Relaxed structures: MgCN2

In MgCN2, a fraction x of the Mg atoms was replaced by Ca. Every composition used one cell of 16 atoms with 4 of these sites, and the atoms and the lattice relaxed.

MgCN2 (R-3m), relaxed in vdW-DF3-opt1 (Quantum ESPRESSO):
{"group": "R-3m", "cell": {"a": 3.248, "c": 14.179}, "sites": [["C", "3b", 0, 0, 0.5], ["Mg", "3a", 0, 0, 0], ["N", "6c", 0, 0, 0.4131]]}

CaMg3C4N8 (R-3m), relaxed in PBEsol (VASP):
{"group": "R-3m", "cell": {"a": 6.718, "c": 14.275}, "sites": [["C", "3b", 0, 0, 0.5], ["C", "9d", 0, 0.5, 0.5], ["Ca", "3a", 0, 0, 0], ["Mg", "9e", 0, 0.5, 0], ["N", "6c", 0, 0, 0.4135], ["N", "18h", 0.023, 0.5115, 0.4142]]}

CaMgC2N4 (P2/m), relaxed in r2SCAN (VASP):
{"group": "P2/m", "cell": {"a": 5.189, "b": 3.469, "c": 6.034, "beta": 112.31}, "sites": [["C", "1e", 0.5, 0.5, 0], ["C", "1g", 0.5, 0, 0.5], ["Ca", "1a", 0, 0, 0], ["Mg", "1f", 0, 0.5, 0.5], ["N", "2m", 0.2445, 0, 0.4325], ["N", "2n", 0.2478, 0.5, 0.8846]]}

CaMgC2N4 (P2/m), relaxed in PBEsol (VASP):
{"group": "P2/m", "cell": {"a": 5.183, "b": 3.456, "c": 6.002, "beta": 112.14}, "sites": [["C", "1e", 0.5, 0.5, 0], ["C", "1g", 0.5, 0, 0.5], ["Ca", "1a", 0, 0, 0], ["Mg", "1f", 0, 0.5, 0.5], ["N", "2m", 0.2435, 0, 0.4314], ["N", "2n", 0.2465, 0.5, 0.8857]]}

CaMgC2N4 (P2/m), relaxed in vdW-DF3-opt1 (Quantum ESPRESSO):
{"group": "P2/m", "cell": {"a": 5.176, "b": 3.441, "c": 5.976, "beta": 111.59}, "sites": [["C", "1e", 0.5, 0.5, 0], ["C", "1g", 0.5, 0, 0.5], ["Ca", "1a", 0, 0, 0], ["Mg", "1f", 0, 0.5, 0.5], ["N", "2m", 0.2435, 0, 0.4292], ["N", "2n", 0.2475, 0.5, 0.8846]]}

CaCN2 (R-3m), relaxed in vdW-DF3-opt1 (Quantum ESPRESSO):
{"group": "R-3m", "cell": {"a": 3.638, "c": 14.834}, "sites": [["C", "3b", 0, 0, 0.5], ["Ca", "3a", 0, 0, 0], ["N", "6c", 0, 0, 0.4167]]}
